Relaxed structures: CaO

The outermost plane of Ca on both faces of a (001) film of CaO was replaced by Mg or Sr. The film has 12 atoms in its cell. They relaxed, at the in-plane lattice that an earlier step gave it.

A (001) film of CaO, about 14 Å thick, relaxed in PBEsol (GPAW):
12
Lattice="3.3772 0 0 0 3.3772 0 0 0 24.9399" pbc="T T F"
O 0 0 6.548
Ca 1.689 1.689 6.528
Ca 0 0 8.884
O 1.689 1.689 8.874
O 0 0 11.279
Ca 1.689 1.689 11.275
Ca 0 0 13.665
O 1.689 1.689 13.661
O 0 0 16.066
Ca 1.689 1.689 16.056
Ca 0 0 18.412
O 1.689 1.689 18.392

A (001) film of CaO, about 14 Å thick, relaxed in PBE (CP2K):
12
Lattice="3.3772 0 0 0 3.3772 0 0 0 24.9399" pbc="T T F"
O 0 0 6.392
Ca 1.689 1.689 6.369
Ca 0 0 8.792
O 1.689 1.689 8.783
O 0 0 11.247
Ca 1.689 1.689 11.244
Ca 0 0 13.696
O 1.689 1.689 13.693
Ca 1.689 1.689 16.148
O 0 0 16.157
O 1.689 1.689 18.548
Ca 0 0 18.571

A (001) film of CaO, about 14 Å thick, with Mg for the outermost Ca, relaxed in PBEsol (GPAW):
12
Lattice="3.3772 0 0 0 3.3772 0 0 0 24.8832" pbc="T T F"
O 0 0 6.618
Mg 1.689 1.689 6.73
O 1.689 1.689 8.819
Ca 0 0 8.853
Ca 1.689 1.689 11.245
O 0 0 11.261
Ca 0 0 13.638
O 1.689 1.689 13.622
Ca 1.689 1.689 16.03
O 0 0 16.064
Mg 0 0 18.153
O 1.689 1.689 18.265

A (001) film of CaO, about 14 Å thick, with Mg for the outermost Ca, relaxed in PBE (CP2K):
12
Lattice="3.3772 0 0 0 3.3772 0 0 0 24.8832" pbc="T T F"
O 0 0 6.51
Mg 1.689 1.689 6.603
Ca 0 0 8.788
O 1.689 1.689 8.754
O 0 0 11.238
Ca 1.689 1.689 11.224
O 1.689 1.689 13.646
Ca 0 0 13.659
O 0 0 16.129
Ca 1.689 1.689 16.095
Mg 0 0 18.28
O 1.689 1.689 18.374

A (001) film of CaO, about 14 Å thick, with Sr for the outermost Ca, relaxed in PBEsol (GPAW):
12
Lattice="3.3772 0 0 0 3.3772 0 0 0 24.8832" pbc="T T F"
Sr 1.689 1.689 6.339
O 0 0 6.48
Ca 0 0 8.859
O 1.689 1.689 8.856
O 0 0 11.248
Ca 1.689 1.689 11.246
Ca 0 0 13.637
O 1.689 1.689 13.635
O 0 0 16.027
Ca 1.689 1.689 16.024
O 1.689 1.689 18.403
Sr 0 0 18.544

A (001) film of CaO, about 14 Å thick, with Sr for the outermost Ca, relaxed in PBE (CP2K):
12
Lattice="3.3772 0 0 0 3.3772 0 0 0 24.8832" pbc="T T F"
Sr 1.689 1.689 6.173
O 0 0 6.315
Ca 0 0 8.768
O 1.689 1.689 8.768
O 0 0 11.217
Ca 1.689 1.689 11.216
Ca 0 0 13.667
O 1.689 1.689 13.666
O 0 0 16.115
Ca 1.689 1.689 16.115
O 1.689 1.689 18.568
Sr 0 0 18.71
